Crystal record: RuCo3GeTa3 (R3)

RuCo3GeTa3 was built from RuCo3GeSi3 (R3; itself made from CoSi by substitution) by replacing Si by Ta.

Structure relaxed by PBE in the program VASP. Also run on that structure: r2SCAN+rVV10 (VASP). Relaxed separately: the machine-learned potential PET-OMat-S.

Computing times, on virtual CPUs of a shared server
Method | k-points | One run
PBE (VASP) | 9×9×9 | 2 min on 4 CPUs
r2SCAN+rVV10 (VASP) | 9×9×9 | 5.3 min on 12 CPUs
PET-OMat-S | n/a | under 1 s on 1 CPU
One run is the wall time to compute the 8-atom cell from scratch, at fixed geometry with those k-points, plus any analysis of its bands, orbitals and charges, which differs between methods.

The density of states is a broadened average over interpolated bands, and can be 20% or more from the value at the Fermi level itself. The properties listed below are for a state with no moment on Co.

data_RuCo3GeTa3
_symmetry_space_group_name_H-M 'R3'
_symmetry_Int_Tables_number 146
_cell_length_a 6.914
_cell_length_b 6.914
_cell_length_c 8.531
_cell_angle_alpha 90
_cell_angle_beta 90
_cell_angle_gamma 120
loop_
_atom_site_label
_atom_site_fract_x
_atom_site_fract_y
_atom_site_fract_z
Ta1 0.0882 0.3974 0.0517
Co1 0.0521 0.6146 0.2823
Ge1 0 0 0.8386
Ru1 0 0 0.1595

Method | Formation energy (eV/atom) | Volume per atom (Å³) | Bulk modulus (GPa) | Density of states at E_F (states/eV per atom)
PBE | −0.065 | 14.72 | n/a | 0.89
PET-OMat-S | −0.079 | 14.67 | 196 | n/a
r2SCAN+rVV10 | n/a | n/a | n/a | 0.79

It has no band gap in PBE, and the states at the Fermi level are mainly Co d and Ta d.

At 0 K, PET-OMat-S finds no imaginary vibration in a supercell of 64 atoms.